Crystal record: V5Ag7O12 (C2)

The starting structure is that of Li7Fe5O12 (C2), with Fe replaced by V, and Li replaced by Ag.

Method
VASP relaxed the atoms and the lattice in PBE+U, with PBE PAW potentials (O, V_pv, Ag), a 520 eV cutoff, Gaussian smearing of 0.05 eV, U = 3.25 eV on V d and 4×4×2 k-points along the computed cell's own vectors. r2SCAN was run once at that geometry, with no U, from the same starting spins. The spins are collinear and spin–orbit coupling is left out, so no moment has an orbital part. An atom's moment is the part within a sphere round it, so the atoms' moments needn't add up to the cell's. In a test, such moments on V to Ni lay typically 0.2 to 0.4 μB from measured ordered moments. In a test, a search of spin orders like the one below ended with antiparallel spins for three in four known antiferromagnets, and with parallel ones for seven in eight ferromagnets.

Computing times, on virtual CPUs of a shared Intel Xeon server
Method | k-points | Work | Runs | Total CPU time
PBE+U (VASP) | 4×4×2 | 1 cell of 24 atoms, relaxed | 8 | 6.3 h
r2SCAN (VASP) | 4×4×2 | 1 cell of 24 atoms, fixed geometry | 1 | 72 min
A total includes any relaxation, mostly from another method's geometry, and further runs for band edges, spin states, other properties or references, whose cells and meshes can differ.

A machine-learned potential finds that the relaxed structure, once disturbed, distorts and gains about 111 meV per atom or more. In a metal, r2SCAN tends to overstate moments. The PBE+U formation energy is against the pure elements, each relaxed by the same method but with no U on V. It includes the fitted corrections of Wang et al. (2021) that the Materials Project uses: −0.687 eV for each O and −1.700 eV for each V. In a test on known compounds, such values lay typically 0.05 eV per atom from measured enthalpies, and over 0.18 in one case of ten. It doesn't show whether the crystal is stable against other compounds.

Structure
The crystal is monoclinic (C2). Its 24-atom cell in JSON:
{"lattice_angstrom": [[3.2225, -4.6565, -0.0312], [3.2225, 4.6565, -0.0312], [-1.8519, 0.0, 9.8722]], "species": ["O", "O", "O", "O", "O", "O", "O", "O", "O", "O", "O", "O", "V", "V", "V", "V", "V", "Ag", "Ag", "Ag", "Ag", "Ag", "Ag", "Ag"], "fractional": [[0.3251, 0.1297, 0.9005], [0.8703, 0.6749, 0.0995], [0.2879, 0.7921, 0.3797], [0.2079, 0.7121, 0.6203], [0.531, 0.7085, 0.869], [0.2915, 0.469, 0.131], [0.8148, 0.6336, 0.3874], [0.3664, 0.1852, 0.6126], [0.7648, 0.3042, 0.859], [0.6958, 0.2352, 0.141], [0.1174, 0.2695, 0.3993], [0.7305, 0.8826, 0.6007], [0.0816, 0.9184, 0.5], [0.5068, 0.9884, 0.7582], [0.0116, 0.4932, 0.2418], [0.4117, 0.5883, 0.5], [0.5745, 0.4255, 0.0], [0.2397, 0.7603, 0.0], [0.6673, 0.8767, 0.247], [0.8563, 0.656, 0.7525], [0.1233, 0.3327, 0.753], [0.344, 0.1437, 0.2475], [0.7404, 0.2596, 0.5], [0.9396, 0.0604, 0.0]]}

Spin moments in μB, in the same order of atoms:
PBE+U: −0.08 −0.08 −0.04 −0.04 −0.03 −0.03 −0.08 −0.08 −0.04 −0.04 −0.02 −0.02 1.24 1.90 1.90 1.93 1.21 −0.02 −0.01 0.00 −0.01 0.00 0.00 −0.01
r2SCAN: −0.09 −0.09 −0.03 −0.03 −0.03 −0.03 −0.10 −0.10 −0.05 −0.05 −0.02 −0.02 1.39 1.79 1.79 1.87 1.27 −0.02 −0.01 0.00 −0.01 0.00 0.01 −0.01

Results
Property | Method and value
Net spin moment of the 24-atom cell | PBE+U gives 8.00 μB, r2SCAN gives 8.00 μB
Formation energy | PBE+U gives −1.343 eV/atom
Volume | PBE+U gives 12.32 Å³ per atom

In PBE+U the state given has parallel spins, and no gap or one of under 0.1 eV. Its spins started with sizes of 3 μB on V. The crystal was first relaxed from a start with parallel spins, and two other patterns of signs were then tried at that geometry. The first state is the one given. The nearest other had antiparallel spins that cancel, and lay 6 meV per atom of V above it. So small a difference leaves the true order open. The relaxation kept the symmetry of the atoms and their starting spins. Any distortions of under 0.02 Å were then averaged out.